RbAgTe (P-6m2)

This crystal was derived from CsAgTe (P-6m2) by replacing Cs by Rb.

Structure relaxed by r2SCAN in the program VASP. Relaxed separately: the hybrid HSE06 (VASP).

Computing times, on virtual CPUs of a shared Intel Xeon server
Method | k-points | One run
r2SCAN (VASP) | 7×7×5 | 58 s on 1 CPU
r2SCAN+SOC (VASP) | 7×7×5 | 2.6 min on 4 CPUs
r2SCANh (VASP) | 4×4×3 | 75 s on 2 CPUs
HSE06 (VASP) | 4×4×3 | 3.2 min on 2 CPUs
One run is the wall time to compute the 3-atom cell from scratch, at fixed geometry with those k-points, plus any analysis of its bands, orbitals and charges, which differs between methods. Semilocal runs correct the energies, forces and stresses of r2SCANh (VASP) and HSE06 (VASP) for a coarse k-mesh, and a single run's time leaves them out.

Spin-orbit coupling is left out of the gap, though the crystal holds Te. A mobility here is the drift mobility that phonons alone allow, with no impurities, defects or alloy disorder; a Hall mobility can be 0.6 to 2 times that. It is from the Boltzmann equation at the r2SCAN geometry, with bands fitted to a separate HSE06 run and spin–orbit coupling added. The phonons and couplings are PBEsol's, as the program for them takes no meta-GGA. The phonons are adjusted to match the speeds of sound and zone-centre vibrations of r2SCAN (VASP), and PBEsol's permittivity is lowered by a rule tuned to measured ones. In tests with r2SCAN the mobility was 0.7 to 1.2 times the highest measured one for the purest crystals (Si, Ge, GaAs and InP). Across 33 crystals this ratio was typically 1.3, as it was with PBEsol, and between 0.8 and 5 in four cases out of five. A change of under about 10% can be numerical. The HSE06 k-mesh is coarse, which can put its gap about 0.05 eV off.

data_RbAgTe
_symmetry_space_group_name_H-M 'P-6m2'
_symmetry_Int_Tables_number 187
_cell_length_a 4.799
_cell_length_b 4.799
_cell_length_c 5.237
_cell_angle_alpha 90
_cell_angle_beta 90
_cell_angle_gamma 120
loop_
_atom_site_label
_atom_site_fract_x
_atom_site_fract_y
_atom_site_fract_z
Ag1 0.3333 0.6667 0.5
Te1 0.6667 0.3333 0.5
Rb1 0 0 0

At 0 K, r2SCAN finds no imaginary vibration at the zone centre.

Property | Method and value
Band gap (eV) | r2SCAN gives 0.75, HSE06 gives 1.18
Formation energy (eV/atom) | r2SCAN gives −0.767, HSE06 gives −0.768
Volume per atom (Å³) | r2SCAN gives 34.81, HSE06 gives 35.40
Electron mobility at 300 K (mean over directions), in cm²/(V s) | r2SCAN gives 466

In r2SCAN the gap is indirect; the valence edge is mainly Te p and Ag d; the conduction edge is mainly Ag s and Te s. All-electron PBEsol in the program FLEUR disagrees on the band gap, giving 0.28 eV. vdW-DF3-opt2 typically makes a semiconductor's gap 1.2 eV too narrow. VdW-DF3-opt2 in the program Quantum ESPRESSO disagrees on the band gap, giving 0.29 eV.